Relaxed structures: ZrRhNiIn

In ZrRhNiIn, one In atom in 8 was replaced by Ga, Ag or Cd. All runs used one cell of 32 atoms, in which the atoms and the lattice relaxed.

ZrRhNiIn (F-43m), relaxed in r2SCAN+rVV10:
{"group": "F-43m", "cell": {"a": 6.368}, "sites": [["In", "4b", 0, 0, 0.5], ["Ni", "4d", 0.25, 0.25, 0.75], ["Rh", "4c", 0.25, 0.25, 0.25], ["Zr", "4a", 0, 0, 0]]}

Ga substituting for In in ZrRhNiIn (F-43m), 1 in 8, relaxed in r2SCAN:
{"group": "F-43m", "cell": {"a": 12.737}, "sites": [["Ga", "4d", 0.25, 0.25, 0.75], ["In", "4c", 0.25, 0.25, 0.25], ["In", "24f", 0, 0, 0.2494], ["Ni", "16e", 0.1245, 0.1245, 0.1245], ["Ni", "16e", 0.1292, 0.1292, 0.6292], ["Rh", "16e", 0.1247, 0.1247, 0.3753], ["Rh", "16e", 0.1287, 0.1287, 0.8713], ["Zr", "4a", 0, 0, 0], ["Zr", "4b", 0, 0, 0.5], ["Zr", "24g", 0.0013, 0.25, 0.75]]}

Ga substituting for In in ZrRhNiIn (F-43m), 1 in 8, relaxed in PBEsol:
{"group": "F-43m", "cell": {"a": 12.66}, "sites": [["Ga", "4d", 0.25, 0.25, 0.75], ["In", "4c", 0.25, 0.25, 0.25], ["In", "24f", 0, 0, 0.2494], ["Ni", "16e", 0.1246, 0.1246, 0.1246], ["Ni", "16e", 0.1292, 0.1292, 0.6292], ["Rh", "16e", 0.1247, 0.1247, 0.3753], ["Rh", "16e", 0.1287, 0.1287, 0.8713], ["Zr", "4a", 0, 0, 0], ["Zr", "4b", 0, 0, 0.5], ["Zr", "24g", 0.0012, 0.25, 0.75]]}

Ga substituting for In in ZrRhNiIn (F-43m), 1 in 8, relaxed in r2SCAN+rVV10:
{"group": "F-43m", "cell": {"a": 12.692}, "sites": [["Ga", "4d", 0.25, 0.25, 0.75], ["In", "4c", 0.25, 0.25, 0.25], ["In", "24f", 0, 0, 0.2494], ["Ni", "16e", 0.1245, 0.1245, 0.1245], ["Ni", "16e", 0.129, 0.129, 0.629], ["Rh", "16e", 0.1247, 0.1247, 0.3753], ["Rh", "16e", 0.1286, 0.1286, 0.8714], ["Zr", "4a", 0, 0, 0], ["Zr", "4b", 0, 0, 0.5], ["Zr", "24g", 0.0013, 0.25, 0.75]]}

Ag substituting for In in ZrRhNiIn (F-43m), 1 in 8, relaxed in r2SCAN:
{"group": "F-43m", "cell": {"a": 12.757}, "sites": [["Ag", "4d", 0.25, 0.25, 0.75], ["In", "4c", 0.25, 0.25, 0.25], ["In", "24f", 0, 0, 0.2503], ["Ni", "16e", 0.1241, 0.1241, 0.6241], ["Ni", "16e", 0.126, 0.126, 0.126], ["Rh", "16e", 0.1232, 0.1232, 0.8768], ["Rh", "16e", 0.1252, 0.1252, 0.3748], ["Zr", "4a", 0, 0, 0], ["Zr", "4b", 0, 0, 0.5], ["Zr", "24g", 0.0035, 0.25, 0.75]]}

Ag substituting for In in ZrRhNiIn (F-43m), 1 in 8, relaxed in PBEsol:
{"group": "F-43m", "cell": {"a": 12.677}, "sites": [["Ag", "4d", 0.25, 0.25, 0.75], ["In", "4c", 0.25, 0.25, 0.25], ["In", "24f", 0, 0, 0.2503], ["Ni", "16e", 0.1244, 0.1244, 0.6244], ["Ni", "16e", 0.1259, 0.1259, 0.1259], ["Rh", "16e", 0.1234, 0.1234, 0.8766], ["Rh", "16e", 0.1252, 0.1252, 0.3748], ["Zr", "4a", 0, 0, 0], ["Zr", "4b", 0, 0, 0.5], ["Zr", "24g", 0.0036, 0.25, 0.75]]}

Ag substituting for In in ZrRhNiIn (F-43m), 1 in 8, relaxed in r2SCAN+rVV10:
{"group": "F-43m", "cell": {"a": 12.711}, "sites": [["Ag", "4d", 0.25, 0.25, 0.75], ["In", "4c", 0.25, 0.25, 0.25], ["In", "24f", 0, 0, 0.2503], ["Ni", "16e", 0.1242, 0.1242, 0.6242], ["Ni", "16e", 0.126, 0.126, 0.126], ["Rh", "16e", 0.1233, 0.1233, 0.8767], ["Rh", "16e", 0.1253, 0.1253, 0.3747], ["Zr", "4a", 0, 0, 0], ["Zr", "4b", 0, 0, 0.5], ["Zr", "24g", 0.0035, 0.25, 0.75]]}

Cd substituting for In in ZrRhNiIn (F-43m), 1 in 8, relaxed in r2SCAN:
{"group": "F-43m", "cell": {"a": 12.775}, "sites": [["Cd", "4d", 0.25, 0.25, 0.75], ["In", "4c", 0.25, 0.25, 0.25], ["In", "24f", 0, 0, 0.2502], ["Ni", "16e", 0.1244, 0.1244, 0.6244], ["Ni", "16e", 0.1255, 0.1255, 0.1255], ["Rh", "16e", 0.124, 0.124, 0.876], ["Rh", "16e", 0.1251, 0.1251, 0.3749], ["Zr", "4a", 0, 0, 0], ["Zr", "4b", 0, 0, 0.5], ["Zr", "24g", 0.0012, 0.25, 0.75]]}

Cd substituting for In in ZrRhNiIn (F-43m), 1 in 8, relaxed in PBEsol:
{"group": "F-43m", "cell": {"a": 12.695}, "sites": [["Cd", "4d", 0.25, 0.25, 0.75], ["In", "4c", 0.25, 0.25, 0.25], ["In", "24f", 0, 0, 0.2502], ["Ni", "16e", 0.1246, 0.1246, 0.6246], ["Ni", "16e", 0.1255, 0.1255, 0.1255], ["Rh", "16e", 0.1241, 0.1241, 0.8759], ["Rh", "16e", 0.1251, 0.1251, 0.3749], ["Zr", "4a", 0, 0, 0], ["Zr", "4b", 0, 0, 0.5], ["Zr", "24g", 0.0013, 0.25, 0.75]]}

Cd substituting for In in ZrRhNiIn (F-43m), 1 in 8, relaxed in r2SCAN+rVV10:
{"group": "F-43m", "cell": {"a": 12.729}, "sites": [["Cd", "4d", 0.25, 0.25, 0.75], ["In", "4c", 0.25, 0.25, 0.25], ["In", "24f", 0, 0, 0.2502], ["Ni", "16e", 0.1245, 0.1245, 0.6245], ["Ni", "16e", 0.1255, 0.1255, 0.1255], ["Rh", "16e", 0.1241, 0.1241, 0.8759], ["Rh", "16e", 0.1251, 0.1251, 0.3749], ["Zr", "4a", 0, 0, 0], ["Zr", "4b", 0, 0, 0.5], ["Zr", "24g", 0.0012, 0.25, 0.75]]}
